Relaxed structures: Pd5SiSn

Hydrostatic pressure was applied to Pd5SiSn. The atoms and the lattice relaxed at each pressure.

Pd5SiSn (R3m), at 4 GPa, relaxed in PBE (VASP):
{"group": "R3m", "cell": {"a": 4.296, "c": 20.869}, "sites": [["Pd", "3a", 0, 0, 0.1388], ["Pd", "3a", 0, 0, 0.308], ["Pd", "3a", 0, 0, 0.5918], ["Pd", "3a", 0, 0, 0.732], ["Pd", "3a", 0, 0, 0.867], ["Si", "3a", 0, 0, 0.4808], ["Sn", "3a", 0, 0, 0.0066]]}

Pd5SiSn (R3m), at 8 GPa, relaxed in PBE (VASP):
{"group": "R3m", "cell": {"a": 4.289, "c": 20.339}, "sites": [["Pd", "3a", 0, 0, 0.1315], ["Pd", "3a", 0, 0, 0.2674], ["Pd", "3a", 0, 0, 0.409], ["Pd", "3a", 0, 0, 0.691], ["Pd", "3a", 0, 0, 0.8595], ["Si", "3a", 0, 0, 0.5228], ["Sn", "3a", 0, 0, 0.9938]]}

Pd5SiSn (R3m), at 12 GPa, relaxed in PBE (VASP):
{"group": "R3m", "cell": {"a": 4.282, "c": 19.899}, "sites": [["Pd", "3a", 0, 0, 0.1303], ["Pd", "3a", 0, 0, 0.2668], ["Pd", "3a", 0, 0, 0.4101], ["Pd", "3a", 0, 0, 0.6896], ["Pd", "3a", 0, 0, 0.8578], ["Si", "3a", 0, 0, 0.5266], ["Sn", "3a", 0, 0, 0.9937]]}
